Computed properties of MnGe3S2Se2 (Imm2)

This crystal was built from SnGe3S2Se2 (Imm2; itself made from GeSe by substitution) by replacing Sn by Pb, then replacing Pb by Mn.

PBE: plane-wave DFT (Quantum ESPRESSO), gave the structure
MACE-MPA-0: machine-learned potential, relaxed for itself

Computing times, on virtual CPUs of a shared server
Method | k-points | One run
PBE (Quantum ESPRESSO) | 9×9×9 | 5.7 min on 16 CPUs
MACE-MPA-0 | n/a | under 1 s on 1 CPU
One run is the wall time to compute the 8-atom cell from scratch, at fixed geometry with those k-points, plus any analysis of its bands, orbitals and charges, which differs between methods.

A machine-learned potential finds that this structure, once disturbed, distorts and gains at least 13 meV per atom. The formation energy's elemental references include antiferromagnetic fcc Mn and the S8 molecule. The spins were started parallel, and another order may lie lower.

Orthorhombic, Imm2 (No. 44), with a = 5.488 Å, b = 5.522 Å, c = 10.971 Å
S 2a (0, 0, 0.7429), 2b (1/2, 0, 0.4885)
Ge 2a (0, 0, 0.9991), 2a (0, 0, 0.5120), 2b (0, 1/2, 0.2472)
Se 2a (0, 0, 0.2435), 2b (1/2, 0, 0.0065)
Mn 2b (1/2, 0, 0.2603)

Mn has 3 S at 2.50 to 2.77 and 3 Se at 2.75 to 2.78 Å; Ge has 3 S at 2.53 to 2.84 and 3 Se at 2.68 to 2.95 Å.

At 0 K, MACE-MPA-0 finds it unstable, with imaginary vibration at the zone centre (down to 132i cm⁻¹).

Property | PBE | MACE-MPA-0
Formation energy (eV/atom) | −0.257 | −0.269
Spin moment per atom (μB) | 0.62 | n/a
Volume per atom (Å³) | 20.78 | 20.77

It has no band gap in PBE.